Relaxed structures: SrCu2Ge2

One point defect at a time was put into SrCu2Ge2: Cu vacancy; Ge vacancy. The perfect cell has 25 atoms. Its lattice was held, and the atoms relaxed.

SrCu2Ge2 (I4/mmm), relaxed in PBEsol (Quantum ESPRESSO):
{"group": "I4/mmm", "cell": {"a": 4.2, "c": 10.144}, "sites": [["Cu", "4d", 0, 0.5, 0.25], ["Ge", "4e", 0, 0, 0.3736], ["Sr", "2a", 0, 0, 0]]}

A neutral Cu vacancy in SrCu2Ge2 (I4/mmm), 25-atom cell, relaxed in PBEsol (Quantum ESPRESSO):
{"group": "I-4", "cell": {"a": 9.392, "c": 10.144}, "sites": [["Cu", "2c", 0, 0.5, 0.25], ["Cu", "8g", 0.0937, 0.205, 0.2501], ["Cu", "8g", 0.1041, 0.1969, 0.75], ["Ge", "4e", 0, 0, 0.3729], ["Ge", "8g", 0.0996, 0.701, 0.8638], ["Ge", "8g", 0.1001, 0.6972, 0.1203], ["Sr", "2a", 0, 0, 0], ["Sr", "8g", 0.0996, 0.6989, 0.5062]]}

A neutral Ge vacancy in SrCu2Ge2 (I4/mmm), 25-atom cell, relaxed in PBEsol (Quantum ESPRESSO):
{"group": "I4", "cell": {"a": 9.392, "c": 10.144}, "sites": [["Cu", "4b", 0, 0.5, 0.253], ["Cu", "8c", 0.1033, 0.1922, 0.7539], ["Cu", "8c", 0.1163, 0.2355, 0.235], ["Ge", "2a", 0, 0, 0.6265], ["Ge", "8c", 0.0873, 0.7034, 0.8827], ["Ge", "8c", 0.1019, 0.6999, 0.1323], ["Sr", "2a", 0, 0, 0.014], ["Sr", "8c", 0.0947, 0.7111, 0.4911]]}
